Relaxed structures: Na5LiS6

Biaxial strain was applied to Na5LiS6 in the (001) plane. Positive strain is tensile. Indices refer to the conventional cell of the ordered crystal (Amm2). On the hexagonal axes of the simpler crystal in which Li and Na aren't told apart, (001) is of the type {11-20}. The atoms and the rest of the lattice relaxed, so that the only stress is the imposed one.

Na5LiS6 (Amm2), -0.75% biaxial strain in the (001) plane, relaxed in PBE:
{"group": "Amm2", "cell": {"a": 5.277, "b": 13.032, "c": 7.612}, "sites": [["Li", "2b", 0.5, 0, 0.6547], ["Na", "2a", 0, 0, 0.304], ["Na", "4d", 0, 0.1594, 0.8455], ["Na", "4e", 0.5, 0.1776, 0.1784], ["S", "4c", 0.2979, 0, 0.9868], ["S", "8f", 0.2057, 0.1606, 0.505]]}

Na5LiS6 (Amm2), -1.5% biaxial strain in the (001) plane, relaxed in PBE:
{"group": "Amm2", "cell": {"a": 5.237, "b": 12.933, "c": 7.647}, "sites": [["Li", "2b", 0.5, 0, 0.6517], ["Na", "2a", 0, 0, 0.3031], ["Na", "4d", 0, 0.1596, 0.8446], ["Na", "4e", 0.5, 0.1773, 0.1792], ["S", "4c", 0.2966, 0, 0.9875], ["S", "8f", 0.2072, 0.1603, 0.5057]]}

Na5LiS6 (Amm2), -2.25% biaxial strain in the (001) plane, relaxed in PBE:
{"group": "Amm2", "cell": {"a": 5.197, "b": 12.835, "c": 7.686}, "sites": [["Li", "2b", 0.5, 0, 0.6477], ["Na", "2a", 0, 0, 0.3023], ["Na", "4d", 0, 0.1597, 0.8438], ["Na", "4e", 0.5, 0.177, 0.18], ["S", "4c", 0.2952, 0, 0.9885], ["S", "8f", 0.2086, 0.16, 0.5064]]}

Na5LiS6 (Amm2), -2.25% biaxial strain in the (001) plane, other dimensions held, relaxed in PBE:
{"group": "Amm2", "cell": {"a": 5.197, "b": 12.835, "c": 7.578}, "sites": [["Li", "2b", 0.5, 0, 0.651], ["Na", "2a", 0, 0, 0.3023], ["Na", "4d", 0, 0.1602, 0.8451], ["Na", "4e", 0.5, 0.1772, 0.1792], ["S", "4c", 0.2954, 0, 0.9871], ["S", "8f", 0.2086, 0.1599, 0.506]]}
